Computed properties of ScHgZnAl (F-43m)

This crystal was modelled from ScAgZnAl (F-43m) by replacing Ag by Hg.

r2SCAN: meta-GGA DFT (our DFT code), gave the structure
HSE06: hybrid DFT (our DFT code), relaxed for itself
PBEsol: plane-wave DFT (GPAW), relaxed for itself
PBEsol+SOC: plane-wave DFT (our DFT code), relaxed for itself

Computing times, on virtual CPUs of a shared AMD EPYC server
Method | k-points | One run
r2SCAN (our DFT code) | 10×10×10 | 31 s on 1 CPU
r2SCAN (GPAW) | 10×10×10 | not given
PBEsol (GPAW) | 10×10×10 | not given
PBEsol+SOC (our DFT code) | 10×10×10 | 35 s on 1 CPU
TM (VASP) | 10×10×10 | not given
rSCAN (GPAW) | 10×10×10 | not given
HSE06 (our DFT code) | 10×10×10 | 41 s on 6 CPUs
RPA@r2SCAN (VASP) | n/a | not given
One run is the wall time to compute the 4-atom cell from scratch, at fixed geometry with those k-points, plus any analysis of its bands, orbitals and charges, which differs between methods. The RPA's time for a cell covers about twenty starts of its program, on the primitive cell and several k-meshes, which count as one run.

Property | r2SCAN | HSE06 | PBEsol | PBEsol+SOC
Formation energy (eV/atom) | −0.238 | −0.240 | −0.276 | −0.321
Volume per atom (Å³) | 18.12 | 18.42 | 17.88 | 17.71
Bulk modulus (GPa) | n/a | 81 | 87 | 89
Shear modulus (GPa) | n/a | 5 | 11 | 11
Highest TO phonon at Γ (cm⁻¹) | 197 | 195 | 197 | 199

It has no band gap in r2SCAN. It has none in HSE06 either.

At 0 K, r2SCAN finds no imaginary vibration at the zone centre. The RPA's numerical error is about 5 meV per atom in a crystal with a clear gap and 15 in one without, or at times three times that, so it doesn't resolve smaller differences. In RPA@r2SCAN (VASP), at the r2SCAN geometry, this crystal's formation energy from the elements is −0.204 eV/atom.

The crystal is cubic (F-43m). Its primitive cell in extended XYZ format, in Å:
4
Lattice="-2.3402 -2.3402 3.3095 0 -4.6803 0 2.3402 -2.3402 3.3095" pbc="T T T"
Al 0 -4.68 3.309
Sc 0 0 0
Zn 0 -2.34 1.655
Hg 0 -7.02 4.964